Relaxed structures: ScRh3C

In ScRh3C, one Sc atom in 8 was replaced by Mg or Ti. All runs used one cell of 40 atoms, in which the atoms and the lattice relaxed.

ScRh3C (Pm-3m), relaxed in r2SCAN:
{"group": "Pm-3m", "cell": {"a": 4.069}, "sites": [["C", "1b", 0.5, 0.5, 0.5], ["Rh", "3c", 0, 0.5, 0.5], ["Sc", "1a", 0, 0, 0]]}

ScRh3C (Pm-3m), relaxed in r2SCAN+D3(BJ)-ATM:
{"group": "Pm-3m", "cell": {"a": 4.061}, "sites": [["C", "1b", 0.5, 0.5, 0.5], ["Rh", "3c", 0, 0.5, 0.5], ["Sc", "1a", 0, 0, 0]]}

Mg substituting for Sc in ScRh3C (Pm-3m), 1 in 8, spin-polarized, relaxed in r2SCAN:
{"group": "Pm-3m", "cell": {"a": 8.13}, "sites": [["C", "8g", 0.2493, 0.2493, 0.2493], ["Mg", "1a", 0, 0, 0], ["Rh", "12i", 0, 0.2517, 0.2517], ["Rh", "12j", 0.2501, 0.2501, 0.5], ["Sc", "1b", 0.5, 0.5, 0.5], ["Sc", "3c", 0, 0.5, 0.5], ["Sc", "3d", 0, 0, 0.5]]}

Mg substituting for Sc in ScRh3C (Pm-3m), 1 in 8, spin-polarized, relaxed in PBEsol:
{"group": "Pm-3m", "cell": {"a": 8.083}, "sites": [["C", "8g", 0.2493, 0.2493, 0.2493], ["Mg", "1a", 0, 0, 0], ["Rh", "12i", 0, 0.2518, 0.2518], ["Rh", "12j", 0.2502, 0.2502, 0.5], ["Sc", "1b", 0.5, 0.5, 0.5], ["Sc", "3c", 0, 0.5, 0.5], ["Sc", "3d", 0, 0, 0.5]]}

Mg substituting for Sc in ScRh3C (Pm-3m), 1 in 8, spin-polarized, relaxed in r2SCAN+D3(BJ)-ATM (doubtful):
{"group": "Pm-3m", "cell": {"a": 8.112}, "sites": [["C", "8g", 0.2493, 0.2493, 0.2493], ["Mg", "1a", 0, 0, 0], ["Rh", "12i", 0, 0.2516, 0.2516], ["Rh", "12j", 0.2501, 0.2501, 0.5], ["Sc", "1b", 0.5, 0.5, 0.5], ["Sc", "3c", 0, 0.5, 0.5], ["Sc", "3d", 0, 0, 0.5]]}

Ti substituting for Sc in ScRh3C (Pm-3m), 1 in 8, relaxed in r2SCAN:
{"group": "Pm-3m", "cell": {"a": 8.13}, "sites": [["C", "8g", 0.2507, 0.2507, 0.2507], ["Rh", "12i", 0, 0.244, 0.244], ["Rh", "12j", 0.2478, 0.2478, 0.5], ["Sc", "1b", 0.5, 0.5, 0.5], ["Sc", "3c", 0, 0.5, 0.5], ["Sc", "3d", 0, 0, 0.5], ["Ti", "1a", 0, 0, 0]]}

Ti substituting for Sc in ScRh3C (Pm-3m), 1 in 8, relaxed in PBEsol:
{"group": "Pm-3m", "cell": {"a": 8.083}, "sites": [["C", "8g", 0.2507, 0.2507, 0.2507], ["Rh", "12i", 0, 0.2443, 0.2443], ["Rh", "12j", 0.2478, 0.2478, 0.5], ["Sc", "1b", 0.5, 0.5, 0.5], ["Sc", "3c", 0, 0.5, 0.5], ["Sc", "3d", 0, 0, 0.5], ["Ti", "1a", 0, 0, 0]]}

Ti substituting for Sc in ScRh3C (Pm-3m), 1 in 8, relaxed in r2SCAN+D3(BJ)-ATM:
{"group": "Pm-3m", "cell": {"a": 8.113}, "sites": [["C", "8g", 0.2507, 0.2507, 0.2507], ["Rh", "12i", 0, 0.2441, 0.2441], ["Rh", "12j", 0.2477, 0.2477, 0.5], ["Sc", "1b", 0.5, 0.5, 0.5], ["Sc", "3c", 0, 0.5, 0.5], ["Sc", "3d", 0, 0, 0.5], ["Ti", "1a", 0, 0, 0]]}
